Orthorhombic YFe4Si2 from first principles

The starting structure is Materials Project mp-1104575.

Method
VASP relaxed the atoms and the lattice in PBE, with PBE PAW potentials (Si, Fe_pv, Y_sv), a 520 eV cutoff, Gaussian smearing of 0.1 eV and 7×4×2 k-points along the computed cell's own vectors. The spins are collinear and spin–orbit coupling is left out, so no moment has an orbital part. An atom's moment is the part within a sphere round it, so the atoms' moments needn't add up to the cell's. In a test, such moments on V to Ni lay typically 0.2 to 0.4 μB from measured ordered moments. In a test, a search of spin orders like the one below ended with antiparallel spins for three in four known antiferromagnets, and with parallel ones for seven in eight ferromagnets.

Computing times, on virtual CPUs of a shared Intel Xeon server
Method | k-points | Work | Runs | Total CPU time
PBE (VASP) | 7×4×2 | 1 cell of 28 atoms, relaxed | 11 | 38 h
A total includes any relaxation, mostly from another method's geometry, and further runs for band edges, spin states, other properties or references, whose cells and meshes can differ.

The relaxed crystal lies within 0.1 Å of the higher symmetry Pnnm. In a test of crystals so near a higher symmetry, about one in twenty had stopped over 1 meV per atom short of its minimum. The PBE formation energy is against the pure elements, each relaxed by the same method, and has no fitted corrections. In a test on known compounds, such values lay typically 0.05 eV per atom from measured enthalpies, and over 0.18 in one case of ten. It doesn't show whether the crystal is stable against other compounds.

Structure
The crystal is orthorhombic (Pmn21). Its 28-atom cell in POSCAR format:
YFe4Si2
1.0
0 0 3.7507
7.0552 0 0
0 14.3273 0
Si Fe Y
8 16 4
Direct
0.5 0.7196 0.3583
0.5 0.2774 0.1417
0 0.2196 0.3917
0 0.7774 0.1083
0.5 0.7196 0.8583
0.5 0.2774 0.6417
0 0.2196 0.8917
0 0.7774 0.6083
0.5 0.5813 0.0733
0.5 0.4143 0.4261
0 0.0813 0.1767
0 0.9143 0.3239
0.5 0.1541 0.295
0.5 0.854 0.2068
0 0.354 0.0432
0 0.6541 0.455
0.5 0.5813 0.5733
0.5 0.4143 0.9261
0 0.0813 0.6767
0 0.9143 0.8239
0.5 0.1541 0.795
0.5 0.854 0.7068
0 0.354 0.5432
0 0.6541 0.955
0 0.4994 0.2504
0.5 0.9994 0.9996
0 0.4994 0.7504
0.5 0.9994 0.4996

Spin moments in μB, in the same order of atoms:
PBE: −0.04 −0.03 0.04 −0.03 0.04 0.03 −0.04 0.03 1.28 −1.32 1.28 1.32 −1.78 1.55 1.55 1.78 −1.28 1.32 −1.28 −1.32 1.78 −1.55 −1.55 −1.78 −0.05 −0.05 0.05 0.05

Results
Net spin moment of the 28-atom cell: PBE gives 0.00 μB
Formation energy: PBE gives −0.472 eV/atom
Volume: PBE gives 13.54 Å³ per atom

In PBE the state given has antiparallel spins that cancel, and no gap or one of under 0.1 eV. Its spins started with sizes of 3 μB on Fe. The cell was doubled to hold this order. The crystal was first relaxed from a start with parallel spins, and two other patterns of signs were then tried at that geometry. The lower lay 10 meV per atom of Fe below the first state, so it was relaxed in its turn and is the one given. The first had parallel spins, with a net moment of 15.29 μB for this cell. So small a difference leaves the true order open. The relaxation kept the symmetry of the atoms and their starting spins. Any distortions of under 0.02 Å were then averaged out. The crystal started in the space group P42/mnm and ended in Pmn21. That change may belong to this one state at 0 K, and need not be seen in a sample.